La3AlO6 (Amm2)

This crystal was built from La3YO6 (Pm; itself made from La2O3 by substitution) by replacing Y by Al.

The geometry is from PBE (VASP, 520 eV cutoff) under symmetry constraints. Single-point runs followed with G0W0@PBE (VASP), r2SCAN (VASP) and the hybrid HSE06 (VASP).

Computing times, on virtual CPUs of a shared server
Method | k-points | One run
PBE (VASP) | 4×7×4 | 4.3 min on 2 CPUs
r2SCAN (VASP) | 4×7×4 | 18 min on 2 CPUs
HSE06 (VASP) | 3×4×2 | 13 min on 6 CPUs
G0W0@PBE (VASP) | 2×3×2 | 17 min on 16 CPUs
One run is the wall time to compute the 10-atom cell from scratch, at fixed geometry with those k-points, plus any analysis of its bands, orbitals and charges, which differs between methods.

The cell's proportions changed by 22% as it relaxed. The G0W0@PBE gap is rough, as its k-mesh is coarse.

The crystal is orthorhombic (Amm2). Its primitive cell in extended XYZ format, in Å:
10
Lattice="6.2386 0 -0.5578 0 3.8719 0 -0.6137 0 6.2336" pbc="T T T"
O 3.365 1.936 5.051
O 1.666 0 3.401
O 0.41 0 0.07
O 3.728 0 1.357
O 1.617 1.936 1.289
O 5.362 1.936 3.07
Al 1.869 0 1.543
La 1.065 1.936 4.932
La 4.086 0 3.78
La 5.264 1.936 0.77

Property | Method and value
Band gap (eV) | PBE gives 3.07, G0W0@PBE gives 4.54, r2SCAN gives 3.52, HSE06 gives 4.50
Formation energy (eV/atom) | PBE gives −3.265
Volume per atom (Å³) | PBE gives 14.93

In PBE the gap is nearly direct; the valence edge is mainly O p; the conduction edge is mainly La d and O p. The machine-learned potential MACE-MPA-0 has no result, as it relaxes the crystal to another structure.